Magnetic moments of SrSmNiO4 (Cmcm)

The starting structure is Materials Project mp-1217781.

Method
VASP relaxed the atoms and the lattice in PBE+U, with PBE PAW potentials (O, Ni_pv, Sr_sv, Sm_3), a 520 eV cutoff, Gaussian smearing of 0.05 eV, U = 6.2 eV on Ni d and 5×5×4 k-points along the computed cell's own vectors. r2SCAN was run once at that geometry, with no U, from the same starting spins. The spins are collinear and spin–orbit coupling is left out, so no moment has an orbital part. An atom's moment is the part within a sphere round it, so the atoms' moments needn't add up to the cell's. In a test, such moments on V to Ni lay typically 0.2 to 0.4 μB from measured ordered moments. In a test, a search of spin orders like the one below ended with antiparallel spins for three in four known antiferromagnets, and with parallel ones for seven in eight ferromagnets.

Computing times, on virtual CPUs of a shared Intel Xeon server
Method | k-points | Work | Runs | Total CPU time
PBE+U (VASP) | 5×5×4 | 1 cell of 14 atoms, relaxed | 12 | 5.4 h
r2SCAN (VASP) | 5×5×4 | 1 cell of 14 atoms, fixed geometry | 1 | 33 min
A total includes any relaxation, mostly from another method's geometry, and further runs for band edges, spin states, other properties or references, whose cells and meshes can differ.

A machine-learned potential finds that the relaxed structure, once disturbed, distorts and gains about 8 meV per atom or more. The 4f electrons of Sm are frozen in the core, as in Sm³⁺, so no computed moment includes theirs. By Hund's rules the free ion has 0.71 μB, from spin and orbit together, and a crystal's field can lower that. In a metal, r2SCAN tends to overstate moments. The PBE+U formation energy is against the pure elements, each relaxed by the same method but with no U on Ni. It includes the fitted corrections of Wang et al. (2021) that the Materials Project uses: −0.687 eV for each O and −2.541 eV for each Ni. In a test on known compounds, such values lay typically 0.05 eV per atom from measured enthalpies, and over 0.18 in one case of ten. It doesn't show whether the crystal is stable against other compounds.

Structure
The crystal is orthorhombic (Cmcm). Its 14-atom cell in POSCAR format:
SrSmNiO4
1.0
2.6853 -6.1619 0
2.6853 6.1619 0
0 0 5.4135
O Ni Sr Sm
8 2 2 2
Direct
0.9278 0.0722 0.75
0.4105 0.5895 0.25
0.0722 0.9278 0.25
0.5895 0.4105 0.75
0.5 0 0
0 0.5 0.5
0.5 0 0.5
0 0.5 0
0.2493 0.7507 0.25
0.7507 0.2493 0.75
0.605 0.395 0.25
0.395 0.605 0.75
0.1158 0.8842 0.75
0.8842 0.1158 0.25

Spin moments in μB, without the 4f electrons of Sm, in the same order of atoms:
PBE+U: −0.02 −0.11 −0.02 −0.11 −0.10 −0.10 −0.10 −0.10 1.38 1.38 0.00 0.00 0.01 0.01
r2SCAN: 0.01 0.00 0.01 0.00 −0.02 −0.02 −0.02 −0.02 1.03 1.03 0.00 0.00 0.00 0.00

Results
Property | Method and value
Net spin moment of the 14-atom cell, without the 4f electrons of Sm | PBE+U gives 2.00 μB, r2SCAN gives 2.00 μB
Formation energy | PBE+U gives −2.631 eV/atom
Volume | PBE+U gives 12.80 Å³ per atom

In PBE+U the state given has parallel spins, and no gap or one of under 0.1 eV. Its spins started with sizes of 3 μB on Ni. The crystal was first relaxed from a start with parallel spins, and two other patterns of signs were then tried at that geometry. The first state is the one given. The nearest other had antiparallel spins that cancel, and lay 12 meV per atom of Ni above it. An order that wasn't tried may lie lower. The relaxation kept the symmetry of the atoms and their starting spins. Any distortions of under 0.02 Å were then averaged out.